Crystal record: Hf2RuSi2 (Immm)

Hf2RuSi2 was modelled from Zr2PdSi2 (Immm) by replacing Zr by Hf, then replacing Pd by Ru.

Method
We optimised the atoms and lattice with plane-wave r2SCAN, keeping the symmetry. For comparison we relaxed it with the hybrid HSE06, PBEsol and the machine-learned potential SevenNet-0.

Computing times, on virtual CPUs of a shared AMD EPYC server
Method | k-points | One run
r2SCAN | 11×11×11 | 83 s on 1 CPU
PBEsol | 11×11×11 | 56 s on 1 CPU
r2SCAN+rVV10 | 11×11×11 | 58 s on 1 CPU
HSE06 | 9×9×9 | 36 s on 8 CPUs
SevenNet-0 | n/a | under 1 s on 1 CPU
PBEsol+DMFT (w2dynamics) | 10×10×10 | not given
One run is the wall time to compute the 5-atom cell from scratch, at fixed geometry with those k-points, plus any analysis of its bands, orbitals and charges, which differs between methods. DMFT's k-points and times are for primitive cells, which can have fewer atoms, and one run covers its bands and all the iterations of its loop.

HSE06 tends to make a metal's bands too wide and its moments too large, so a GGA is often nearer to measurement. The density of states is a broadened average over interpolated bands, and can be 20% or more from the value at the Fermi level itself.

Structure
Orthorhombic, Immm (No. 71), with a = 3.817 Å, b = 5.229 Å, c = 8.121 Å
Si 4g (0, 0.272, 0)
Hf 4i (0, 0, 0.293)
Ru 2b (1/2, 0, 0)

Properties
Property | r2SCAN | HSE06 | PBEsol | SevenNet-0
Formation energy (eV/atom) | −0.902 | −0.961 | −0.907 | −0.852
Volume per atom (Å³) | 16.21 | 16.20 | 16.00 | 16.50
Bulk modulus (GPa) | n/a | 193 | 191 | 178
Density of states at E_F (states/eV per atom) | 0.45 | 0.39 | 0.48 | n/a
Shear modulus (GPa) | n/a | 113 | 106 | 41
Debye temperature from elasticity (K) | n/a | 427 | 415 | 265
Highest phonon at Γ (cm⁻¹) | 456 | 459 | 464 | 396

It has no band gap in r2SCAN, and the states at the Fermi level are mainly Hf d and Ru d. It has none in HSE06 either. Dynamical mean-field theory (PBEsol+DMFT in w2dynamics; U = 4.7 eV and J = 0.62 eV on Ru d) describes the paramagnet at 600 K. Such results depend on U and J. The paramagnet is a Fermi liquid. It has a mass enhancement of 1.1 and no large unscreened d moment.

Stability
At 0 K, r2SCAN finds no imaginary vibration at the zone centre.